Relaxed structures: In7NP6

Shear strain was applied to In7NP6 between [010] and [001]. The strain is the decrease of the right angle between them, in hundredths of a radian. Indices refer to the conventional cell of the ordered crystal (Imm2). On the cubic axes of the simpler crystal in which N and P aren't told apart, [001] is of the type <100> and [010] is of the type <110>. Only the atoms relaxed in the strained cells.

In7NP6 (Imm2), +1.2% shear strain between [010] and [001], relaxed in PBEsol (VASP):
{"group": "Cm", "cell": {"a": 29.106, "b": 4.063, "c": 5.716, "beta": 100.64}, "sites": [["In", "2a", 0.0606, 0, 0.0492], ["In", "2a", 0.1405, 0.5, 0.6279], ["In", "2a", 0.2109, 0, 0.1995], ["In", "2a", 0.2886, 0.5, 0.7769], ["In", "2a", 0.3592, 0, 0.3461], ["In", "2a", 0.4387, 0.5, 0.9275], ["In", "2a", 0.5, 0, 0.5625], ["N", "2a", 0.0001, 0, 0.7573], ["P", "2a", 0.0656, 0.5, 0.3208], ["P", "2a", 0.1369, 0, 0.8861], ["P", "2a", 0.2147, 0.5, 0.4614], ["P", "2a", 0.2857, 0, 0.0324], ["P", "2a", 0.3635, 0.5, 0.6117], ["P", "2a", 0.435, 0, 0.1906]]}

In7NP6 (Imm2), +2.4% shear strain between [010] and [001], relaxed in PBEsol (VASP):
{"group": "Cm", "cell": {"a": 29.04, "b": 4.063, "c": 5.716, "beta": 99.97}, "sites": [["In", "2a", 0.0603, 0, 0.0489], ["In", "2a", 0.1403, 0.5, 0.6281], ["In", "2a", 0.2107, 0, 0.1995], ["In", "2a", 0.2884, 0.5, 0.7765], ["In", "2a", 0.359, 0, 0.3456], ["In", "2a", 0.4384, 0.5, 0.9273], ["In", "2a", 0.5, 0, 0.5627], ["N", "2a", 0.0002, 0, 0.7574], ["P", "2a", 0.0659, 0.5, 0.3209], ["P", "2a", 0.137, 0, 0.8868], ["P", "2a", 0.2149, 0.5, 0.4615], ["P", "2a", 0.2859, 0, 0.0326], ["P", "2a", 0.3636, 0.5, 0.6113], ["P", "2a", 0.4353, 0, 0.191]]}

In7NP6 (Imm2), +3.6% shear strain between [010] and [001], relaxed in PBEsol (VASP):
{"group": "Cm", "cell": {"a": 28.975, "b": 4.063, "c": 5.717, "beta": 99.31}, "sites": [["In", "2a", 0.0599, 0, 0.0486], ["In", "2a", 0.1402, 0.5, 0.6282], ["In", "2a", 0.2105, 0, 0.1995], ["In", "2a", 0.2882, 0.5, 0.7762], ["In", "2a", 0.3589, 0, 0.3452], ["In", "2a", 0.438, 0.5, 0.9271], ["In", "2a", 0.5, 0, 0.5629], ["N", "2a", 0.0004, 0, 0.7575], ["P", "2a", 0.0662, 0.5, 0.3209], ["P", "2a", 0.1371, 0, 0.8874], ["P", "2a", 0.2151, 0.5, 0.4615], ["P", "2a", 0.2861, 0, 0.0328], ["P", "2a", 0.3638, 0.5, 0.6108], ["P", "2a", 0.4356, 0, 0.1914]]}
